Crystal record: FeSeO3F (P21/c)

The starting structure is Materials Project mp-1190442.

Method
VASP relaxed the atoms and the lattice in PBE+U, with PBE PAW potentials (O, F, Fe_pv, Se), a 520 eV cutoff, Gaussian smearing of 0.05 eV, U = 5.3 eV on Fe d and 5×4×2 k-points along the computed cell's own vectors. r2SCAN was run once at that geometry, with no U, from the same starting spins. The spins are collinear and spin–orbit coupling is left out, so no moment has an orbital part. An atom's moment is the part within a sphere round it, so the atoms' moments needn't add up to the cell's. In a test, such moments on V to Ni lay typically 0.2 to 0.4 μB from measured ordered moments. In a test, a search of spin orders like the one below ended with antiparallel spins for three in four known antiferromagnets, and with parallel ones for seven in eight ferromagnets.

Computing times, on virtual CPUs of a shared Intel Xeon server
Method | k-points | Work | Runs | Total CPU time
PBE+U (VASP) | 5×4×2 | 1 cell of 24 atoms, relaxed | 6 | 4.8 h
r2SCAN (VASP) | 5×4×2 | 1 cell of 24 atoms, fixed geometry | 1 | 2 h
A total includes any relaxation, mostly from another method's geometry, and further runs for band edges, spin states, other properties or references, whose cells and meshes can differ.

The PBE+U formation energy is against the pure elements, each relaxed by the same method but with no U on Fe. It includes the fitted corrections of Wang et al. (2021) that the Materials Project uses: −0.687 eV for each O, −0.462 eV for each F and −2.256 eV for each Fe. In a test on known compounds, such values lay typically 0.05 eV per atom from measured enthalpies, and over 0.18 in one case of ten. It doesn't show whether the crystal is stable against other compounds.

Structure
The crystal is monoclinic (P21/c). Its 24-atom cell in extended XYZ format, in Å:
24
Lattice="5.0764 0 0.0031 0 5.3023 0 -3.4228 0 12.0001" pbc="T T T"
O -1.068 3.314 4.134
O -2.779 4.639 10.134
O 2.722 1.988 7.87
O 4.433 0.663 1.87
O 1.68 2.35 5.115
O -0.032 0.301 11.115
O -0.026 2.952 6.888
O 1.685 5.001 0.888
O 2.264 2.226 2.509
O 0.553 0.426 8.509
O -0.611 3.077 9.494
O 1.101 4.877 3.494
F 3.71 2.988 0.122
F 1.999 4.966 6.122
F -2.057 2.315 11.881
F -0.345 0.337 5.881
Fe 2.876 1.339 0.859
Fe 1.164 1.312 6.859
Fe -1.222 3.964 11.145
Fe 0.489 3.99 5.145
Se 3.025 1.899 4.017
Se 1.313 0.752 10.017
Se -1.371 3.403 7.986
Se 0.34 4.55 1.986

Spin moments in μB, in the same order of atoms:
PBE+U: −0.08 −0.08 0.08 0.08 −0.01 −0.01 0.01 0.01 0.08 0.08 −0.08 −0.08 0.01 0.01 −0.01 −0.01 4.33 4.33 −4.33 −4.33 −0.01 −0.01 0.01 0.01
r2SCAN: −0.10 −0.10 0.10 0.10 −0.01 −0.01 0.01 0.01 0.11 0.11 −0.11 −0.11 0.02 0.02 −0.02 −0.02 4.16 4.16 −4.16 −4.16 −0.01 −0.01 0.01 0.01

Results
Net spin moment of the 24-atom cell: PBE+U gives 0.00 μB, r2SCAN gives 0.00 μB
Formation energy: PBE+U gives −1.707 eV/atom
Volume: PBE+U gives 13.46 Å³ per atom

In PBE+U the state given has antiparallel spins that cancel, and a gap at the computed k-points. Its spins started with sizes of 5 μB on Fe. The crystal was first relaxed from a start with parallel spins, and two other patterns of signs were then tried at that geometry. The lower lay 32 meV per atom of Fe below the first state, so it was relaxed in its turn and is the one given. The first had parallel spins, with a net moment of 20.00 μB for this cell. An order that wasn't tried may lie lower. The relaxation kept the symmetry of the atoms and their starting spins. Any distortions of under 0.02 Å were then averaged out.